MgHfAgTl (F-43m)

The starting structure is that of Sc2AgHg (Fm-3m), with Hg replaced by Tl and Sc replaced by equal parts of Mg and Hf in one ordered arrangement.

PBE: plane-wave DFT (our DFT code), gave the structure
PET-OMat-S: machine-learned potential, relaxed for itself
r2SCAN: meta-GGA DFT (our DFT code), relaxed for itself
LDA: plane-wave DFT (Quantum ESPRESSO), relaxed for itself

Computing times, on virtual CPUs of a shared Intel Xeon (Granite Rapids) server
Method | k-points | One run
PBE (our DFT code) | 9×9×9 | 27 s on 1 CPU
LDA (Quantum ESPRESSO) | 9×9×9 | not given
r2SCAN (our DFT code) | 9×9×9 | 21 s on 1 CPU
PET-OMat-S | n/a | under 1 s on 1 CPU
One run is the wall time to compute the 4-atom cell from scratch, at fixed geometry with those k-points, plus any analysis of its bands, orbitals and charges, which differs between methods.

The density of states is a broadened average over interpolated bands, and can be 20% or more from the value at the Fermi level itself. The Fermi velocity is from interpolated bands, which at times puts it 10 to 20% too low.

Property | PBE | PET-OMat-S | r2SCAN | LDA
Formation energy (eV/atom) | 0.047 | 0.053 | 0.045 | −0.044
Volume per atom (Å³) | 21.00 | 20.94 | 20.43 | 19.30
Bulk modulus (GPa) | 79 | 75 | n/a | n/a
Density of states at E_F (states/eV per atom) | 0.35 | n/a | 0.33 | 0.34
Shear modulus (GPa) | 31 | 21 | n/a | n/a
Debye temperature from elasticity (K) | 211 | 175 | n/a | n/a
Highest phonon at Γ (cm⁻¹) | 195 | 194 | 206 | n/a
Mean Fermi velocity (10⁵ m/s) | 5.3 | n/a | 5.6 | 5.4

It has no band gap in PBE, and the states at the Fermi level are mainly Hf d.

At 0 K, PBE finds no imaginary vibration at the zone centre. In PBE it is unstable against its elements.

Cubic, F-43m (No. 216), with a = 6.952 Å
Mg 4c (1/4, 1/4, 1/4)
Ag 4b (0, 0, 1/2)
Hf 4d (1/4, 1/4, 3/4)
Tl 4a (0, 0, 0)